Relaxed structures: AlAs

One point defect at a time was put into AlAs: Al vacancy; As vacancy; Al interstitial. The perfect cell has 72 atoms. Its lattice was held, and the atoms relaxed.

A neutral Al vacancy in AlAs (P63/mmc), 72-atom cell, relaxed in r2SCAN:
{"group": "P-3m1", "cell": {"a": 11.254, "c": 11.867}, "sites": [["Al", "1b", 0, 0, 0.5], ["Al", "2c", 0, 0, 0.2282], ["Al", "2d", "1/3", "2/3", 0.0006], ["Al", "2d", "1/3", "2/3", 0.249], ["Al", "2d", "1/3", "2/3", 0.496], ["Al", "2d", "1/3", "2/3", 0.7517], ["Al", "6g", 0, 0.3285, 0], ["Al", "6h", 0, 0.3321, 0.5], ["Al", "12j", 0.0041, 0.3349, 0.75], ["As", "6i", 0.1087, 0.5543, 0.373], ["As", "6i", 0.11, 0.2201, 0.3736], ["As", "6i", 0.1111, 0.5555, 0.8768], ["As", "6i", 0.1128, 0.2256, 0.8725], ["As", "6i", 0.2222, 0.4444, 0.1263], ["As", "6i", 0.2245, 0.4491, 0.6205]]}

A neutral Al vacancy in AlAs (P63/mmc), 72-atom cell, relaxed in PBEsol:
{"group": "P-3m1", "cell": {"a": 11.195, "c": 11.934}, "sites": [["Al", "1b", 0, 0, 0.5], ["Al", "2c", 0, 0, 0.2333], ["Al", "2d", "1/3", "2/3", 0.0016], ["Al", "2d", "1/3", "2/3", 0.2498], ["Al", "2d", "1/3", "2/3", 0.4958], ["Al", "2d", "1/3", "2/3", 0.7523], ["Al", "6g", 0, 0.3287, 0], ["Al", "6h", 0, 0.3321, 0.5], ["Al", "12j", 0.0042, 0.3351, 0.7499], ["As", "6i", 0.1083, 0.5541, 0.3732], ["As", "6i", 0.11, 0.22, 0.3733], ["As", "6i", 0.111, 0.5555, 0.8776], ["As", "6i", 0.1123, 0.2246, 0.8736], ["As", "6i", 0.2219, 0.4437, 0.1269], ["As", "6i", 0.2244, 0.4488, 0.6211]]}

A neutral As vacancy in AlAs (P63/mmc), 72-atom cell, relaxed in r2SCAN:
{"group": "P-6m2", "cell": {"a": 11.254, "c": 11.867}, "sites": [["Al", "6n", 0.1082, 0.5541, 0.3784], ["Al", "6n", 0.1095, 0.219, 0.3767], ["Al", "6n", 0.1123, 0.5562, 0.1254], ["Al", "6n", 0.1218, 0.2437, 0.1354], ["Al", "6n", 0.4455, 0.2227, 0.3741], ["Al", "6n", 0.446, 0.223, 0.1259], ["As", "1b", 0, 0, 0.5], ["As", "1c", "1/3", "2/3", 0], ["As", "1d", "1/3", "2/3", 0.5], ["As", "1e", "2/3", "1/3", 0], ["As", "1f", "2/3", "1/3", 0.5], ["As", "6l", 0.0002, 0.3318, 0], ["As", "6m", 0.3314, 0.0035, 0.5], ["As", "6n", 0.2163, 0.1082, 0.2399], ["As", "6n", 0.225, 0.4499, 0.2563], ["As", "6n", 0.5547, 0.1093, 0.2499]]}

A neutral As vacancy in AlAs (P63/mmc), 72-atom cell, relaxed in PBEsol:
{"group": "P-6m2", "cell": {"a": 11.195, "c": 11.934}, "sites": [["Al", "6n", 0.1079, 0.554, 0.3783], ["Al", "6n", 0.1095, 0.2191, 0.3761], ["Al", "6n", 0.1125, 0.5562, 0.1259], ["Al", "6n", 0.1205, 0.241, 0.1332], ["Al", "6n", 0.4449, 0.2224, 0.3742], ["Al", "6n", 0.4464, 0.2232, 0.1262], ["As", "1b", 0, 0, 0.5], ["As", "1c", "1/3", "2/3", 0], ["As", "1d", "1/3", "2/3", 0.5], ["As", "1e", "2/3", "1/3", 0], ["As", "1f", "2/3", "1/3", 0.5], ["As", "6l", 0.3327, 0.0007, 0], ["As", "6m", 0.3312, 0.0026, 0.5], ["As", "6n", 0.2173, 0.1087, 0.2409], ["As", "6n", 0.2247, 0.4495, 0.2558], ["As", "6n", 0.5548, 0.1095, 0.2501]]}

A neutral Al interstitial in AlAs (P63/mmc), 72-atom cell, relaxed in r2SCAN:
{"group": "P3m1", "cell": {"a": 11.254, "c": 11.867}, "sites": [["Al", "1a", 0, 0, 0.317], ["Al", "3d", 0.2212, 0.1106, 0.7497], ["Al", "3d", 0.2212, 0.4425, 0.7534], ["Al", "3d", 0.223, 0.446, 0.9967], ["Al", "3d", 0.2243, 0.4486, 0.2474], ["Al", "3d", 0.2268, 0.1134, 0.9952], ["Al", "3d", 0.2268, 0.4536, 0.5078], ["Al", "3d", 0.2291, 0.1146, 0.5052], ["Al", "3d", 0.2562, 0.1281, 0.2385], ["Al", "3d", 0.554, 0.108, 0.5022], ["Al", "3d", 0.5551, 0.1102, 0.2508], ["Al", "3d", 0.5558, 0.1116, 0.75], ["Al", "3d", 0.5567, 0.1135, 0.9988], ["As", "1a", 0, 0, 0.1131], ["As", "1a", 0, 0, 0.6237], ["As", "1b", "1/3", "2/3", 0.1223], ["As", "1b", "1/3", "2/3", 0.6321], ["As", "1c", "2/3", "1/3", 0.128], ["As", "1c", "2/3", "1/3", 0.6233], ["As", "3d", 0.11, 0.555, 0.875], ["As", "3d", 0.1108, 0.2216, 0.875], ["As", "3d", 0.1125, 0.5563, 0.3757], ["As", "3d", 0.1162, 0.2323, 0.3798], ["As", "3d", 0.4458, 0.2229, 0.8739], ["As", "3d", 0.4468, 0.2234, 0.3787], ["As", "6e", 0.0009, 0.335, 0.627], ["As", "6e", 0.0019, 0.3382, 0.1219]]}

A neutral Al interstitial in AlAs (P63/mmc), 72-atom cell, relaxed in PBEsol:
{"group": "P3m1", "cell": {"a": 11.195, "c": 11.934}, "sites": [["Al", "1a", 0, 0, 0.3221], ["Al", "3d", 0.2208, 0.1104, 0.7495], ["Al", "3d", 0.2209, 0.4417, 0.7536], ["Al", "3d", 0.2228, 0.4457, 0.9962], ["Al", "3d", 0.2247, 0.4494, 0.2464], ["Al", "3d", 0.2267, 0.1133, 0.9963], ["Al", "3d", 0.2273, 0.4546, 0.5082], ["Al", "3d", 0.2291, 0.1146, 0.5041], ["Al", "3d", 0.2548, 0.1274, 0.2391], ["Al", "3d", 0.5539, 0.1077, 0.5022], ["Al", "3d", 0.555, 0.1101, 0.2505], ["Al", "3d", 0.5559, 0.1118, 0.7497], ["Al", "3d", 0.5571, 0.1141, 0.9985], ["As", "1a", 0, 0, 0.1165], ["As", "1a", 0, 0, 0.6217], ["As", "1b", "1/3", "2/3", 0.1211], ["As", "1b", "1/3", "2/3", 0.6341], ["As", "1c", "2/3", "1/3", 0.128], ["As", "1c", "2/3", "1/3", 0.6231], ["As", "3d", 0.1096, 0.5548, 0.8748], ["As", "3d", 0.1102, 0.2204, 0.8754], ["As", "3d", 0.1128, 0.5564, 0.3755], ["As", "3d", 0.1178, 0.2355, 0.3797], ["As", "3d", 0.4455, 0.2227, 0.8735], ["As", "3d", 0.4476, 0.2238, 0.3789], ["As", "6e", 0.001, 0.3348, 0.6272], ["As", "6e", 0.0023, 0.3387, 0.1215]]}
